Relaxed structures: Hf4Ir3Zn

One point defect at a time was put into Hf4Ir3Zn: Hf-on-Zn antisite; Ir-on-Zn antisite; B interstitial. The perfect cell has 32 atoms. Its lattice was held, and the atoms relaxed.

Hf4Ir3Zn (I4/mmm), relaxed in r2SCAN:
{"group": "I4/mmm", "cell": {"a": 4.634, "c": 13.281}, "sites": [["Hf", "8g", 0, 0.5, 0.1252], ["Ir", "2a", 0, 0, 0], ["Ir", "4e", 0, 0, 0.2748], ["Zn", "2b", 0, 0, 0.5]]}

Hf4Ir3Zn (I4/mmm), relaxed in PBEsol:
{"group": "I4/mmm", "cell": {"a": 4.619, "c": 13.056}, "sites": [["Hf", "8g", 0, 0.5, 0.1255], ["Ir", "2a", 0, 0, 0], ["Ir", "4e", 0, 0, 0.2704], ["Zn", "2b", 0, 0, 0.5]]}

A neutral Hf-on-Zn antisite in Hf4Ir3Zn (I4/mmm), 32-atom cell, relaxed in r2SCAN:
{"group": "I4/mmm", "cell": {"a": 6.554, "c": 26.562}, "sites": [["Hf", "2a", 0, 0, 0], ["Hf", "16m", 0.2483, 0.2483, 0.3123], ["Hf", "16m", 0.2489, 0.2489, 0.4363], ["Ir", "4c", 0, 0.5, 0], ["Ir", "4e", 0, 0, 0.1207], ["Ir", "4e", 0, 0, 0.2475], ["Ir", "4e", 0, 0, 0.3835], ["Ir", "8g", 0, 0.5, 0.1374], ["Zn", "2b", 0, 0, 0.5], ["Zn", "4d", 0, 0.5, 0.25]]}

A neutral Hf-on-Zn antisite in Hf4Ir3Zn (I4/mmm), 32-atom cell, relaxed in PBEsol:
{"group": "I4/mmm", "cell": {"a": 6.533, "c": 26.113}, "sites": [["Hf", "2a", 0, 0, 0], ["Hf", "16m", 0.2484, 0.2484, 0.4361], ["Hf", "16m", 0.2498, 0.2498, 0.3125], ["Ir", "4c", 0, 0.5, 0], ["Ir", "4e", 0, 0, 0.1221], ["Ir", "4e", 0, 0, 0.249], ["Ir", "4e", 0, 0, 0.3788], ["Ir", "8g", 0, 0.5, 0.135], ["Zn", "2b", 0, 0, 0.5], ["Zn", "4d", 0, 0.5, 0.25]]}

A neutral Ir-on-Zn antisite in Hf4Ir3Zn (I4/mmm), 32-atom cell, relaxed in r2SCAN:
{"group": "I4/mmm", "cell": {"a": 6.554, "c": 26.562}, "sites": [["Hf", "16m", 0.245, 0.245, 0.313], ["Hf", "16m", 0.2478, 0.2478, 0.062], ["Ir", "2a", 0, 0, 0], ["Ir", "4c", 0, 0.5, 0], ["Ir", "4e", 0, 0, 0.1193], ["Ir", "4e", 0, 0, 0.2443], ["Ir", "4e", 0, 0, 0.3909], ["Ir", "8g", 0, 0.5, 0.1361], ["Zn", "2b", 0, 0, 0.5], ["Zn", "4d", 0, 0.5, 0.25]]}

A neutral Ir-on-Zn antisite in Hf4Ir3Zn (I4/mmm), 32-atom cell, relaxed in PBEsol:
{"group": "I4/mmm", "cell": {"a": 6.533, "c": 26.113}, "sites": [["Hf", "16m", 0.245, 0.245, 0.3132], ["Hf", "16m", 0.2475, 0.2475, 0.0621], ["Ir", "2a", 0, 0, 0], ["Ir", "4c", 0, 0.5, 0], ["Ir", "4e", 0, 0, 0.1206], ["Ir", "4e", 0, 0, 0.2448], ["Ir", "4e", 0, 0, 0.3891], ["Ir", "8g", 0, 0.5, 0.134], ["Zn", "2b", 0, 0, 0.5], ["Zn", "4d", 0, 0.5, 0.25]]}

A neutral B interstitial in Hf4Ir3Zn (I4/mmm), 32-atom cell, relaxed in r2SCAN:
33
Lattice="4.6344 4.6344 0 4.6344 -4.6344 0 0 -4.6344 -13.2809" pbc="T T T"
Zn 6.937 -6.937 -13.267
Zn 6.931 -2.297 -13.267
Ir 4.625 0.01 -12.888
Hf 4.619 -6.884 -11.606
Hf 2.358 -4.619 -11.599
Hf 6.884 -4.619 -11.606
Hf 4.619 -2.358 -11.599
Ir 2.298 -2.298 -10.209
Ir 6.941 -2.307 -10.21
Ir 4.621 0.013 -9.778
Ir 4.622 -4.622 -9.523
Hf 4.621 -6.953 -8.309
Hf 2.29 -4.621 -8.307
Hf 6.953 -4.621 -8.309
Hf 4.621 -2.29 -8.307
Ir 2.309 -2.309 -6.658
Ir 6.933 -2.298 -6.656
Zn 4.619 -4.619 -6.639
Zn 4.625 0.01 -6.626
Hf 4.62 -2.298 -4.99
Hf 2.31 0.014 -4.995
Hf 6.933 0.015 -4.99
Hf 4.62 2.324 -4.995
Ir 4.625 -4.625 -3.755
Ir 4.619 0.015 -3.601
Ir 2.296 -2.296 -3.175
Ir 6.936 -2.302 -3.177
B 4.616 -4.616 -1.667
Hf 4.616 -2.302 -1.695
Hf 2.3 0.018 -1.696
Hf 6.937 0.018 -1.695
Hf 4.616 2.334 -1.696
Ir 4.614 0.02 -0.083

A neutral B interstitial in Hf4Ir3Zn (I4/mmm), 32-atom cell, relaxed in PBEsol:
33
Lattice="4.6194 4.6194 0 4.6194 -4.6194 0 0 -4.6194 -13.0563" pbc="T T T"
Zn 6.912 -6.912 -13.045
Zn 6.908 -2.289 -13.045
Ir 4.611 0.009 -12.654
Hf 4.604 -6.86 -11.4
Hf 2.352 -4.604 -11.393
Hf 6.86 -4.604 -11.4
Hf 4.604 -2.352 -11.393
Ir 2.288 -2.288 -9.984
Ir 6.92 -2.301 -9.984
Ir 4.605 0.014 -9.633
Ir 4.611 -4.611 -9.406
Hf 4.606 -6.932 -8.169
Hf 2.284 -4.606 -8.173
Hf 6.932 -4.606 -8.169
Hf 4.606 -2.284 -8.173
Ir 2.308 -2.308 -6.562
Ir 6.901 -2.282 -6.562
Zn 4.601 -4.601 -6.527
Zn 4.617 0.002 -6.534
Hf 4.604 -2.286 -4.909
Hf 2.31 0.015 -4.921
Hf 6.905 0.015 -4.909
Hf 4.604 2.31 -4.921
Ir 4.613 -4.613 -3.695
Ir 4.603 0.017 -3.509
Ir 2.283 -2.283 -3.142
Ir 6.917 -2.297 -3.142
Hf 4.6 -2.292 -1.669
Hf 2.297 0.019 -1.666
Hf 6.911 0.019 -1.669
Hf 4.6 2.323 -1.666
B 4.6 -4.6 -1.634
Ir 4.601 0.019 -0.066
